Relaxed structures: FeIn2S4

Biaxial strain was applied to FeIn2S4 in the (110) plane. Positive strain is tensile. The atoms and the rest of the lattice relaxed, so that the only stress is the imposed one.

FeIn2S4 (I-4), spin-polarized, relaxed in r2SCAN (VASP):
{"group": "I-4", "cell": {"a": 5.579, "c": 10.993}, "sites": [["Fe", "2a", 0, 0, 0], ["In", "2b", 0, 0, 0.5], ["In", "2d", 0, 0.5, 0.75], ["S", "8g", 0.2269, 0.2502, 0.1257]]}

FeIn2S4 (I-4), spin-polarized, relaxed in HSE06 (VASP):
{"group": "I-4", "cell": {"a": 5.611, "c": 11.075}, "sites": [["Fe", "2a", 0, 0, 0], ["In", "2b", 0, 0, 0.5], ["In", "2d", 0, 0.5, 0.75], ["S", "8g", 0.2341, 0.2512, 0.1259]]}

FeIn2S4 (I-4), -0.5% biaxial strain in the (110) plane, spin-polarized, relaxed in r2SCAN (VASP):
{"group": "C2", "cell": {"a": 7.85, "b": 10.938, "c": 5.571, "beta": 134.77}, "sites": [["Fe", "2a", 0, 0.0003, 0], ["In", "2a", 0, 0.5006, 0], ["In", "2b", 0, 0.2505, 0.5], ["S", "4c", 0.2262, 0.8735, 0.9752], ["S", "4c", 0.2487, 0.6258, 0.5232]]}

FeIn2S4 (I-4), -0.5% biaxial strain in the (110) plane, spin-polarized, relaxed in PBEsol (VASP):
{"group": "C2", "cell": {"a": 7.66, "b": 10.953, "c": 5.432, "beta": 134.73}, "sites": [["Fe", "2a", 0, 0.0001, 0], ["In", "2a", 0, 0.5008, 0], ["In", "2b", 0, 0.2504, 0.5], ["S", "4c", 0.2133, 0.8728, 0.9601], ["S", "4c", 0.2466, 0.6266, 0.5344]]}

FeIn2S4 (I-4), -1% biaxial strain in the (110) plane, spin-polarized, relaxed in r2SCAN (VASP):
{"group": "C2", "cell": {"a": 7.811, "b": 10.883, "c": 5.564, "beta": 134.54}, "sites": [["Fe", "2a", 0, 0.0007, 0], ["In", "2a", 0, 0.501, 0], ["In", "2b", 0, 0.251, 0.5], ["S", "4c", 0.2254, 0.8727, 0.9739], ["S", "4c", 0.2475, 0.6259, 0.5232]]}

FeIn2S4 (I-4), -1% biaxial strain in the (110) plane, spin-polarized, relaxed in PBEsol (VASP):
{"group": "C2", "cell": {"a": 7.621, "b": 10.898, "c": 5.421, "beta": 134.45}, "sites": [["Fe", "2a", 0, 0.0002, 0], ["In", "2a", 0, 0.5016, 0], ["In", "2b", 0, 0.2509, 0.5], ["S", "4c", 0.2129, 0.8719, 0.9586], ["S", "4c", 0.2456, 0.6267, 0.535]]}

FeIn2S4 (I-4), -1.5% biaxial strain in the (110) plane, spin-polarized, relaxed in r2SCAN (VASP):
{"group": "C2", "cell": {"a": 7.771, "b": 10.828, "c": 5.558, "beta": 134.31}, "sites": [["Fe", "2a", 0, 0.0012, 0], ["In", "2a", 0, 0.5016, 0], ["In", "2b", 0, 0.2515, 0.5], ["S", "4c", 0.2247, 0.8718, 0.9726], ["S", "4c", 0.2464, 0.626, 0.5233]]}

FeIn2S4 (I-4), -1.5% biaxial strain in the (110) plane, spin-polarized, relaxed in PBEsol (VASP):
{"group": "C2", "cell": {"a": 7.583, "b": 10.843, "c": 5.41, "beta": 134.17}, "sites": [["Fe", "2a", 0, 0.0003, 0], ["In", "2a", 0, 0.5024, 0], ["In", "2b", 0, 0.2514, 0.5], ["S", "4c", 0.2124, 0.871, 0.9572], ["S", "4c", 0.2446, 0.6269, 0.5356]]}

FeIn2S4 (I-4), -1.5% biaxial strain in the (110) plane, other dimensions held, spin-polarized, relaxed in r2SCAN (VASP):
{"group": "C2", "cell": {"a": 7.771, "b": 10.828, "c": 5.537, "beta": 134.57}, "sites": [["Fe", "2a", 0, 0.0007, 0], ["In", "2a", 0, 0.5011, 0], ["In", "2b", 0, 0.251, 0.5], ["S", "4c", 0.2231, 0.8718, 0.9697], ["S", "4c", 0.2456, 0.6268, 0.5235]]}

FeIn2S4 (I-4), -1.5% biaxial strain in the (110) plane, other dimensions held, spin-polarized, relaxed in PBEsol (VASP):
{"group": "C2", "cell": {"a": 7.583, "b": 10.843, "c": 5.403, "beta": 134.57}, "sites": [["Fe", "2a", 0, 0.9996, 0], ["In", "2a", 0, 0.4986, 0], ["In", "2b", 0, 0.249, 0.5], ["S", "4c", 0.2086, 0.8723, 0.4652], ["S", "4c", 0.2437, 0.6291, 0.9537]]}

FeIn2S4 (I-4), -1.5% biaxial strain in the (110) plane, other dimensions held, spin-polarized, relaxed in HSE06 (VASP):
{"group": "C2", "cell": {"a": 7.815, "b": 10.912, "c": 5.568, "beta": 134.57}, "sites": [["Fe", "2a", 0, 0.999, 0], ["In", "2a", 0, 0.4992, 0], ["In", "2b", 0, 0.2488, 0.5], ["S", "4c", 0.2295, 0.873, 0.4849], ["S", "4c", 0.2454, 0.6285, 0.9753]]}
